Monoclinic TaNbW2Se7Te from first principles

This crystal was built from Nb2W2Se7Te (Cm; itself made from WSe2 by substitution) by replacing 50% of the Nb by Ta in an ordered pattern.

How was it computed?
We optimised the atoms and lattice with plane-wave PBE+D3(BJ) in VASP, keeping the symmetry. We then ran r2SCAN+rVV10 (VASP) on the result.

Computing times, on virtual CPUs of a shared server
Method | k-points | One run
PBE+D3(BJ) (VASP) | 10×6×10 | 2.8 min on 12 CPUs
r2SCAN+rVV10 (VASP) | 10×6×10 | 5.9 min on 16 CPUs
One run is the wall time to compute the 12-atom cell from scratch, at fixed geometry with those k-points, plus any analysis of its bands, orbitals and charges, which differs between methods.

The density of states is a broadened average over interpolated bands, and can be 20% or more from the value at the Fermi level itself. The k-mesh alone can make changes of about 3% in the density of states, so its trend here is hardly resolved.

Where are the atoms?
The crystal is monoclinic (Cm). Its primitive cell in extended XYZ format, in Å:
12
Lattice="0 -3.3826 0 -5.8575 0 0.0011 -2.9303 1.6913 -12.7369" pbc="T T T"
Se -3.929 0 -11.222
Se -4.851 -1.691 -4.791
Se -4.846 -1.691 -1.523
Se -6.843 -1.691 -11.342
Se -1.956 0 -4.859
Se -6.84 -1.691 -7.899
Se -1.958 0 -1.458
Ta -7.738 0 -9.625
Nb -1.011 -1.691 -3.16
Te -3.936 0 -7.754
W -4.973 -1.691 -9.621
W -3.847 0 -3.161

What does the calculation predict?
Formation energy (eV/atom): PBE+D3(BJ) gives −0.620
Volume per atom (Å³): PBE+D3(BJ) gives 21.03
Density of states within 0.4 eV of E_F (states/eV per atom): PBE+D3(BJ) gives 0.46, r2SCAN+rVV10 gives 0.42

It has no band gap in PBE+D3(BJ).